Relaxed structures: SrO

A uniaxial stress strained SrO along [111]. Positive strain is tensile. The atoms and the rest of the lattice relaxed, so that the only stress is the imposed one.

SrO (Fm-3m), relaxed in r2SCAN+D4 (our DFT code):
{"group": "Fm-3m", "cell": {"a": 5.148}, "sites": [["O", "4b", 0, 0, 0.5], ["Sr", "4a", 0, 0, 0]]}

SrO (Fm-3m), -0.8% uniaxial strain along [111], relaxed in r2SCAN (our DFT code):
{"group": "R-3m", "cell": {"a": 3.656, "c": 8.866}, "sites": [["O", "3b", 0, 0, 0.5], ["Sr", "3a", 0, 0, 0]]}

SrO (Fm-3m), -0.8% uniaxial strain along [111], relaxed in PBEsol (VASP):
{"group": "R-3m", "cell": {"a": 3.638, "c": 8.821}, "sites": [["O", "3b", 0, 0, 0.5], ["Sr", "3a", 0, 0, 0]]}

SrO (Fm-3m), -0.8% uniaxial strain along [111], relaxed in r2SCAN+D4 (our DFT code):
{"group": "R-3m", "cell": {"a": 3.648, "c": 8.846}, "sites": [["O", "3b", 0, 0, 0.5], ["Sr", "3a", 0, 0, 0]]}

SrO (Fm-3m), -0.8% uniaxial strain along [111], relaxed in rev-vdW-DF2 (CP2K):
{"group": "R-3m", "cell": {"a": 3.681, "c": 8.927}, "sites": [["O", "3b", 0, 0, 0.5], ["Sr", "3a", 0, 0, 0]]}

SrO (Fm-3m), -1.6% uniaxial strain along [111], relaxed in r2SCAN (our DFT code):
{"group": "R-3m", "cell": {"a": 3.664, "c": 8.794}, "sites": [["O", "3b", 0, 0, 0.5], ["Sr", "3a", 0, 0, 0]]}

SrO (Fm-3m), -1.6% uniaxial strain along [111], relaxed in PBEsol (VASP):
{"group": "R-3m", "cell": {"a": 3.646, "c": 8.75}, "sites": [["O", "3b", 0, 0, 0.5], ["Sr", "3a", 0, 0, 0]]}

SrO (Fm-3m), -1.6% uniaxial strain along [111], relaxed in r2SCAN+D4 (our DFT code):
{"group": "R-3m", "cell": {"a": 3.656, "c": 8.774}, "sites": [["O", "3b", 0, 0, 0.5], ["Sr", "3a", 0, 0, 0]]}

SrO (Fm-3m), -1.6% uniaxial strain along [111], relaxed in rev-vdW-DF2 (CP2K):
{"group": "R-3m", "cell": {"a": 3.688, "c": 8.855}, "sites": [["O", "3b", 0, 0, 0.5], ["Sr", "3a", 0, 0, 0]]}

SrO (Fm-3m), -2.4% uniaxial strain along [111], relaxed in r2SCAN (our DFT code):
{"group": "R-3m", "cell": {"a": 3.672, "c": 8.723}, "sites": [["O", "3b", 0, 0, 0.5], ["Sr", "3a", 0, 0, 0]]}

SrO (Fm-3m), -2.4% uniaxial strain along [111], relaxed in PBEsol (VASP):
{"group": "R-3m", "cell": {"a": 3.654, "c": 8.679}, "sites": [["O", "3b", 0, 0, 0.5], ["Sr", "3a", 0, 0, 0]]}

SrO (Fm-3m), -2.4% uniaxial strain along [111], relaxed in LDA (Quantum ESPRESSO):
{"group": "R-3m", "cell": {"a": 3.606, "c": 8.561}, "sites": [["O", "3b", 0, 0, 0.5], ["Sr", "3a", 0, 0, 0]]}

SrO (Fm-3m), -2.4% uniaxial strain along [111], relaxed in r2SCAN+D4 (our DFT code):
{"group": "R-3m", "cell": {"a": 3.664, "c": 8.703}, "sites": [["O", "3b", 0, 0, 0.5], ["Sr", "3a", 0, 0, 0]]}

SrO (Fm-3m), -2.4% uniaxial strain along [111], relaxed in rev-vdW-DF2 (CP2K):
{"group": "R-3m", "cell": {"a": 3.696, "c": 8.783}, "sites": [["O", "3b", 0, 0, 0.5], ["Sr", "3a", 0, 0, 0]]}

SrO (Fm-3m), -2.4% uniaxial strain along [111], other dimensions held, relaxed in r2SCAN (our DFT code):
{"group": "R-3m", "cell": {"a": 3.649, "c": 8.723}, "sites": [["O", "3b", 0, 0, 0.5], ["Sr", "3a", 0, 0, 0]]}

SrO (Fm-3m), -2.4% uniaxial strain along [111], other dimensions held, relaxed in PBEsol (VASP):
{"group": "R-3m", "cell": {"a": 3.63, "c": 8.679}, "sites": [["O", "3b", 0, 0, 0.5], ["Sr", "3a", 0, 0, 0]]}

SrO (Fm-3m), -2.4% uniaxial strain along [111], other dimensions held, relaxed in r2SCAN+D4 (our DFT code):
{"group": "R-3m", "cell": {"a": 3.64, "c": 8.703}, "sites": [["O", "3b", 0, 0, 0.5], ["Sr", "3a", 0, 0, 0]]}

SrO (Fm-3m), -2.4% uniaxial strain along [111], other dimensions held, relaxed in rev-vdW-DF2 (CP2K):
{"group": "R-3m", "cell": {"a": 3.674, "c": 8.783}, "sites": [["O", "3b", 0, 0, 0.5], ["Sr", "3a", 0, 0, 0]]}
